Computed properties of Ba2AgAuBi2 (P-3m1)

This crystal was derived from BaAgBi (P63/mmc) by making a 2 + 2 superlattice of Ag and Au (0001) planes.

Method
PBE: plane-wave DFT (GPAW), gave the structure
PET-OMAD-S: machine-learned potential, relaxed for itself
optB88-vdW: plane-wave DFT (VASP), relaxed for itself

Computing times, on virtual CPUs of a shared server
Method | k-points | One run
PBE (GPAW) | 5×5×1 | 3.3 min on 2 CPUs
optB88-vdW (VASP) | 5×5×1 | not given
PET-OMAD-S | n/a | under 1 s on 1 CPU
One run is the wall time to compute the 12-atom cell from scratch, at fixed geometry with those k-points, plus any analysis of its bands, orbitals and charges, which differs between methods.

Structure
Trigonal, P-3m1 (No. 164), with a = 4.996 Å, c = 18.889 Å
Au 2d (1/3, 2/3, 0.3763)
Ag 2d (2/3, 1/3, 0.1262)
Ba 1a (0, 0, 0), 1b (0, 0, 1/2), 2c (0, 0, 0.2513)
Bi 2d (1/3, 2/3, 0.1244), 2d (2/3, 1/3, 0.3743)

Properties
Property | Method and value
Formation energy (eV/atom) | PBE gives −0.744, PET-OMAD-S gives −0.711, optB88-vdW gives −0.788
Volume per atom (Å³) | PBE gives 34.03, PET-OMAD-S gives 31.93, optB88-vdW gives 33.14
Bulk modulus (GPa) | PBE gives 36, PET-OMAD-S gives 38
Shear modulus (GPa) | PBE gives 21, PET-OMAD-S gives 23
Debye temperature from elasticity (K) | PBE gives 165, PET-OMAD-S gives 170

It has no band gap in PBE.

Stability
At 0 K, local-orbital RPBE in the program SIESTA finds no imaginary vibration at the zone centre.